Relaxed structures: Mo3Pt

In Mo3Pt, a fraction x of the Mo atoms was replaced by W. Every composition used one cell of 8 atoms with 6 of these sites, and the atoms and the lattice relaxed.

Mo3Pt (P2/m), relaxed in BEEF-vdW (VASP):
{"group": "P2/m", "cell": {"a": 2.703, "b": 4.223, "c": 5.615, "beta": 97.87}, "sites": [["Mo", "1a", 0, 0, 0], ["Mo", "2n", 0.4155, 0.5, 0.2447], ["Pt", "1c", 0, 0, 0.5]]}

Mo3Pt (P2/m), relaxed in HSEsol (our DFT code):
{"group": "P2/m", "cell": {"a": 2.642, "b": 4.179, "c": 5.509, "beta": 99.12}, "sites": [["Mo", "1a", 0, 0, 0], ["Mo", "2n", 0.4117, 0.5, 0.2458], ["Pt", "1c", 0, 0, 0.5]]}

Mo5WPt2 (C2/m), relaxed in PBEsol (our DFT code):
{"group": "C2/m", "cell": {"a": 5.343, "b": 8.309, "c": 5.559, "beta": 97.17}, "sites": [["Mo", "2b", 0, 0.5, 0], ["Mo", "8j", 0.2089, 0.2506, 0.2462], ["Pt", "2c", 0, 0, 0.5], ["Pt", "2d", 0, 0.5, 0.5], ["W", "2a", 0, 0, 0]]}

Mo5WPt2 (C2/m), relaxed in HSEsol (our DFT code):
{"group": "C2/m", "cell": {"a": 5.296, "b": 8.376, "c": 5.515, "beta": 99.3}, "sites": [["Mo", "2b", 0, 0.5, 0], ["Mo", "8j", 0.2087, 0.2508, 0.2453], ["Pt", "2c", 0, 0, 0.5], ["Pt", "2d", 0, 0.5, 0.5], ["W", "2a", 0, 0, 0]]}

Mo3W3Pt2 (C2), relaxed in PBEsol (our DFT code):
{"group": "C2", "cell": {"a": 5.357, "b": 8.303, "c": 5.577, "beta": 96.79}, "sites": [["Mo", "2a", 0, 0.5011, 0], ["Mo", "4c", 0.2116, 0.7495, 0.2455], ["Pt", "2b", 0, 0.5007, 0.5], ["Pt", "2b", 0, 0.9994, 0.5], ["W", "2a", 0, 0.9986, 0], ["W", "4c", 0.2107, 0.2506, 0.2472]]}

Mo3W3Pt2 (C2), relaxed in BEEF-vdW (VASP):
{"group": "C2", "cell": {"a": 5.428, "b": 8.433, "c": 5.638, "beta": 97.26}, "sites": [["Mo", "2a", 0, 0.5012, 0], ["Mo", "4c", 0.2122, 0.7494, 0.2447], ["Pt", "2b", 0, 0.5009, 0.5], ["Pt", "2b", 0, 0.9992, 0.5], ["W", "2a", 0, 0.9985, 0], ["W", "4c", 0.211, 0.2507, 0.245]]}

Mo3W3Pt2 (C2), relaxed in HSEsol (our DFT code):
{"group": "C2", "cell": {"a": 5.319, "b": 8.375, "c": 5.531, "beta": 99.15}, "sites": [["Mo", "2a", 0, 0.5012, 0], ["Mo", "4c", 0.2122, 0.7493, 0.2446], ["Pt", "2b", 0, 0.5011, 0.5], ["Pt", "2b", 0, 0.9991, 0.5], ["W", "2a", 0, 0.9982, 0], ["W", "4c", 0.212, 0.2509, 0.2442]]}

Mo3W3Pt2 (C2), relaxed in HSE06 (our DFT code):
{"group": "C2", "cell": {"a": 5.353, "b": 8.435, "c": 5.564, "beta": 99.4}, "sites": [["Mo", "2a", 0, 0.5011, 0], ["Mo", "4c", 0.2129, 0.7493, 0.2441], ["Pt", "2b", 0, 0.5012, 0.5], ["Pt", "2b", 0, 0.999, 0.5], ["W", "2a", 0, 0.9982, 0], ["W", "4c", 0.2128, 0.2509, 0.2433]]}

MoW5Pt2 (C2/m), relaxed in PBEsol (our DFT code):
{"group": "C2/m", "cell": {"a": 5.374, "b": 8.3, "c": 5.592, "beta": 96.32}, "sites": [["Mo", "2b", 0, 0.5, 0], ["Pt", "2c", 0, 0, 0.5], ["Pt", "2d", 0, 0.5, 0.5], ["W", "2a", 0, 0, 0], ["W", "8j", 0.2132, 0.2506, 0.2465]]}

MoW5Pt2 (C2/m), relaxed in HSEsol (our DFT code):
{"group": "C2/m", "cell": {"a": 5.346, "b": 8.34, "c": 5.552, "beta": 98.14}, "sites": [["Mo", "2b", 0, 0.5, 0], ["Pt", "2c", 0, 0, 0.5], ["Pt", "2d", 0, 0.5, 0.5], ["W", "2a", 0, 0, 0], ["W", "8j", 0.2142, 0.2508, 0.2446]]}

W3Pt (P2/m), relaxed in r2SCAN (our DFT code):
{"group": "P2/m", "cell": {"a": 2.703, "b": 4.182, "c": 5.621, "beta": 96.91}, "sites": [["Pt", "1c", 0, 0, 0.5], ["W", "1a", 0, 0, 0], ["W", "2n", 0.4289, 0.5, 0.2461]]}

W3Pt (P2/m), relaxed in PBEsol (our DFT code):
{"group": "P2/m", "cell": {"a": 2.69, "b": 4.146, "c": 5.607, "beta": 95.94}, "sites": [["Pt", "1c", 0, 0, 0.5], ["W", "1a", 0, 0, 0], ["W", "2n", 0.4291, 0.5, 0.2473]]}

W3Pt (P2/m), relaxed in BEEF-vdW (VASP):
{"group": "P2/m", "cell": {"a": 2.726, "b": 4.208, "c": 5.664, "beta": 96.49}, "sites": [["Pt", "1c", 0, 0, 0.5], ["W", "1a", 0, 0, 0], ["W", "2n", 0.4301, 0.5, 0.2455]]}

W3Pt (P2/m), relaxed in HSEsol (our DFT code):
{"group": "P2/m", "cell": {"a": 2.678, "b": 4.168, "c": 5.563, "beta": 97.76}, "sites": [["Pt", "1c", 0, 0, 0.5], ["W", "1a", 0, 0, 0], ["W", "2n", 0.4303, 0.5, 0.2451]]}

W3Pt (P2/m), relaxed in HSE06 (our DFT code):
{"group": "P2/m", "cell": {"a": 2.693, "b": 4.211, "c": 5.586, "beta": 98.43}, "sites": [["Pt", "1c", 0, 0, 0.5], ["W", "1a", 0, 0, 0], ["W", "2n", 0.4313, 0.5, 0.2438]]}
